Computed properties of Ta2Pb2Se3S (Cm)

This crystal was built from TaSnSe2 (P63/mmc) by replacing Sn by Pb, then replacing 25% of the Se by S in an ordered pattern.

Method
The geometry is from r2SCAN (our DFT code, 500 eV cutoff) under symmetry constraints. Values from PBEsol (our DFT code) and the machine-learned potential MACE-MPA-0 follow a separate relaxation.

Computing times, on virtual CPUs of a shared AMD EPYC server
Method | k-points | One run
r2SCAN (our DFT code) | 10×10×10 | 4 min on 12 CPUs
r2SCAN (VASP) | 10×10×10 | not given
PBEsol (our DFT code) | 10×10×10 | 5.1 min on 8 CPUs
MACE-MPA-0 | n/a | under 1 s on 1 CPU
One run is the wall time to compute the 16-atom cell from scratch, at fixed geometry with those k-points, plus any analysis of its bands, orbitals and charges, which differs between methods.

The formation energy's elemental references include the S8 molecule. The density of states is a broadened average over interpolated bands, and can be 20% or more from the value at the Fermi level itself.

Properties
Method | Formation energy (eV/atom) | Volume per atom (Å³) | Density of states within 0.4 eV of E_F (states/eV per atom)
r2SCAN | −0.834 | 23.87 | 0.35
PBEsol | −0.756 | 23.07 | 0.37
MACE-MPA-0 | −0.708 | 24.35 | n/a

It has no band gap in r2SCAN.

Stability
At 0 K, MACE-MPA-0 finds a vibration that is very soft or unstable.

Structure
data_Ta2Pb2Se3S
_symmetry_space_group_name_H-M 'Cm'
_symmetry_Int_Tables_number 8
_cell_length_a 37.706
_cell_length_b 3.444
_cell_length_c 5.957
_cell_angle_alpha 90
_cell_angle_beta 99.09
_cell_angle_gamma 90
loop_
_atom_site_label
_atom_site_fract_x
_atom_site_fract_y
_atom_site_fract_z
S1 0.9174 0 0.9127
Se1 0.4195 0 0.4187
Se2 0.581 0 0.585
Se3 0.0822 0 0.0834
S2 0.6671 0 0.6703
Se4 0.1701 0 0.1717
Se5 0.8301 0 0.8254
Se6 0.333 0 0.3321
Pb1 0.9987 0 0.9978
Pb2 0.4993 0 0.5007
Pb3 0.7458 0 0.7468
Pb4 0.251 0 0.2516
Ta1 0.3761 0 0.7201
Ta2 0.8762 0 0.1929
Ta3 0.6261 0 0.3037
Ta4 0.1263 0 0.7871